Sr3VCrO6 (C2/c)

The starting structure is that of Sr3ScRhO6 (R-3c), with Rh replaced by Cr, and Sc replaced by V.

VASP relaxed the atoms and the lattice in PBE+U, with PBE PAW potentials (O, V_pv, Cr_pv, Sr_sv), a 520 eV cutoff, Gaussian smearing of 0.05 eV, U = 3.25 eV on V d, U = 3.7 eV on Cr d and 4×4×4 k-points along the computed cell's own vectors. r2SCAN was run once at that geometry, with no U, from the same starting spins. Its potential for Cr has the 3p shell in the core. The spins are collinear and spin–orbit coupling is left out, so no moment has an orbital part. An atom's moment is the part within a sphere round it, so the atoms' moments needn't add up to the cell's. In a test, such moments on V to Ni lay typically 0.2 to 0.4 μB from measured ordered moments. In a test, a search of spin orders like the one below ended with antiparallel spins for three in four known antiferromagnets, and with parallel ones for seven in eight ferromagnets.

Computing times, on virtual CPUs of a shared server
Method | k-points | Work | Runs | Total CPU time
PBE+U (VASP) | 4×4×4 | 1 cell of 22 atoms, relaxed | 13 | 15 h
r2SCAN (VASP) | 4×4×4 | 1 cell of 22 atoms, fixed geometry | 1 | 1.9 h
A total includes any relaxation, mostly from another method's geometry, and further runs for band edges, spin states, other properties or references, whose cells and meshes can differ.

The PBE+U formation energy is against the pure elements, each relaxed by the same method but with no U on V or Cr. It includes the fitted corrections of Wang et al. (2021) that the Materials Project uses: −0.687 eV for each O, −1.700 eV for each V and −1.999 eV for each Cr. In a test on known compounds, such values lay typically 0.05 eV per atom from measured enthalpies, and over 0.18 in one case of ten. It doesn't show whether the crystal is stable against other compounds.

The crystal is monoclinic (C2/c). Its 22-atom cell in JSON:
{"lattice_angstrom": [[4.8736, 2.8144, 3.6281], [-4.8899, 2.8232, 3.6432], [-0.0006, -5.6279, 3.6281]], "species": ["O", "O", "O", "O", "O", "O", "O", "O", "O", "O", "O", "O", "V", "V", "Cr", "Cr", "Sr", "Sr", "Sr", "Sr", "Sr", "Sr"], "fractional": [[0.7854, 0.465, 0.5942], [0.6004, 0.7857, 0.472], [0.471, 0.5954, 0.7895], [0.0271, 0.7125, 0.8987], [0.9049, 0.0332, 0.7137], [0.7096, 0.9028, 0.0281], [0.2125, 0.5332, 0.4061], [0.3975, 0.2125, 0.5283], [0.5269, 0.4028, 0.2108], [0.9708, 0.2857, 0.1016], [0.2883, 0.0954, 0.9722], [0.0929, 0.965, 0.2866], [0.7453, 0.7491, 0.7538], [0.2526, 0.2491, 0.2465], [0.4989, 0.4991, 0.5002], [0.9989, 0.9991, 0.0002], [0.113, 0.3844, 0.746], [0.7531, 0.1138, 0.3861], [0.3824, 0.7491, 0.1167], [0.8849, 0.6138, 0.2543], [0.2448, 0.8844, 0.6142], [0.6155, 0.2491, 0.8836]]}

Spin moments in μB, in the same order of atoms:
PBE+U: −0.01 −0.01 0.00 −0.01 −0.01 −0.01 −0.01 −0.01 0.00 −0.01 0.00 −0.01 −1.81 −1.81 2.87 2.87 0.00 0.00 0.00 0.00 0.00 0.00
r2SCAN: 0.00 0.00 0.00 0.00 0.00 0.00 0.00 0.00 0.00 0.00 0.00 0.00 −1.72 −1.72 2.77 2.77 0.00 0.00 0.00 0.00 0.00 0.00

Property | Method and value
Net spin moment of the 22-atom cell | PBE+U gives 2.00 μB, r2SCAN gives 2.00 μB
Formation energy | PBE+U gives −2.873 eV/atom
Volume | PBE+U gives 13.62 Å³ per atom

In PBE+U the state given has antiparallel spins that don't cancel, and a gap at the computed k-points. Its spins started with sizes of 3 μB on V and 4 μB on Cr. The crystal was first relaxed from a start with parallel spins, and two other patterns of signs were then tried at that geometry. The lower lay 61 meV per atom of Cr or V below the first state, so it was relaxed in its turn and was taken further. The first had parallel spins, with a net moment of 10.00 μB for this cell. An order that wasn't tried may lie lower. While the symmetry was kept, the lowest of these states had partly filled d levels and no gap. So it was relaxed again with no symmetry, which lets the d orbitals fill otherwise. That lowered it by 48 meV per atom, and gave the structure and values here. The orders weren't compared again. Any distortions of under 0.02 Å were then averaged out. The crystal started in the space group R-3c and ended in C2/c. That change may belong to this one state at 0 K, and need not be seen in a sample.